Relaxed structures: ErPdSb

In ErPdSb, every Er atom was replaced by Sc, La or Gd. Each began in the structure of ErPdSb, and the atoms and the lattice relaxed within its symmetry.

ErPdSb (F-43m), spin-polarized, relaxed in vdW-DF-cx+U (VASP):
{"group": "F-43m", "cell": {"a": 6.492}, "sites": [["Er", "4a", 0, 0, 0], ["Pd", "4d", 0.25, 0.25, 0.75], ["Sb", "4b", 0, 0, 0.5]]}

ErPdSb (F-43m), spin-polarized, relaxed in HSE06 (our DFT code):
{"group": "F-43m", "cell": {"a": 6.532}, "sites": [["Er", "4a", 0, 0, 0], ["Pd", "4d", 0.25, 0.25, 0.75], ["Sb", "4b", 0, 0, 0.5]]}

ScPdSb (F-43m), relaxed in vdW-DF-cx+U (VASP):
{"group": "F-43m", "cell": {"a": 6.308}, "sites": [["Pd", "4d", 0.25, 0.25, 0.75], ["Sb", "4b", 0, 0, 0.5], ["Sc", "4a", 0, 0, 0]]}

ScPdSb (F-43m), relaxed in HSE06 (our DFT code):
{"group": "F-43m", "cell": {"a": 6.33}, "sites": [["Pd", "4d", 0.25, 0.25, 0.75], ["Sb", "4b", 0, 0, 0.5], ["Sc", "4a", 0, 0, 0]]}

LaPdSb (F-43m), relaxed in PBEsol (our DFT code):
{"group": "F-43m", "cell": {"a": 6.747}, "sites": [["La", "4a", 0, 0, 0], ["Pd", "4d", 0.25, 0.25, 0.75], ["Sb", "4b", 0, 0, 0.5]]}

LaPdSb (F-43m), relaxed in vdW-DF-cx+U (VASP):
{"group": "F-43m", "cell": {"a": 6.765}, "sites": [["La", "4a", 0, 0, 0], ["Pd", "4d", 0.25, 0.25, 0.75], ["Sb", "4b", 0, 0, 0.5]]}

GdPdSb (F-43m), spin-polarized, relaxed in PBEsol (our DFT code):
{"group": "F-43m", "cell": {"a": 6.552}, "sites": [["Gd", "4a", 0, 0, 0], ["Pd", "4d", 0.25, 0.25, 0.75], ["Sb", "4b", 0, 0, 0.5]]}

GdPdSb (F-43m), spin-polarized, relaxed in vdW-DF-cx+U (VASP):
{"group": "F-43m", "cell": {"a": 6.576}, "sites": [["Gd", "4a", 0, 0, 0], ["Pd", "4d", 0.25, 0.25, 0.75], ["Sb", "4b", 0, 0, 0.5]]}

GdPdSb (F-43m), spin-polarized, relaxed in r2SCAN (VASP):
{"group": "F-43m", "cell": {"a": 6.62}, "sites": [["Gd", "4a", 0, 0, 0], ["Pd", "4d", 0.25, 0.25, 0.75], ["Sb", "4b", 0, 0, 0.5]]}

GdPdSb (F-43m), spin-polarized, relaxed in HSE06 (our DFT code):
{"group": "F-43m", "cell": {"a": 6.615}, "sites": [["Gd", "4a", 0, 0, 0], ["Pd", "4d", 0.25, 0.25, 0.75], ["Sb", "4b", 0, 0, 0.5]]}

LaPdSb (F-43m), held on the lattice of ErPdSb, relaxed in PBEsol (our DFT code):
{"group": "F-43m", "cell": {"a": 6.512}, "sites": [["La", "4a", 0, 0, 0], ["Pd", "4d", 0.25, 0.25, 0.75], ["Sb", "4b", 0, 0, 0.5]]}

LaPdSb (F-43m), held on the lattice of ErPdSb, relaxed in vdW-DF-cx+U (VASP):
{"group": "F-43m", "cell": {"a": 6.492}, "sites": [["La", "4a", 0, 0, 0], ["Pd", "4d", 0.25, 0.25, 0.75], ["Sb", "4b", 0, 0, 0.5]]}

LaPdSb (F-43m), held on the lattice of ErPdSb, relaxed in r2SCAN (VASP):
{"group": "F-43m", "cell": {"a": 6.547}, "sites": [["La", "4a", 0, 0, 0], ["Pd", "4d", 0.25, 0.25, 0.75], ["Sb", "4b", 0, 0, 0.5]]}

LaPdSb (F-43m), held on the lattice of ErPdSb, relaxed in HSE06 (our DFT code):
{"group": "F-43m", "cell": {"a": 6.533}, "sites": [["La", "4a", 0, 0, 0], ["Pd", "4d", 0.25, 0.25, 0.75], ["Sb", "4b", 0, 0, 0.5]]}
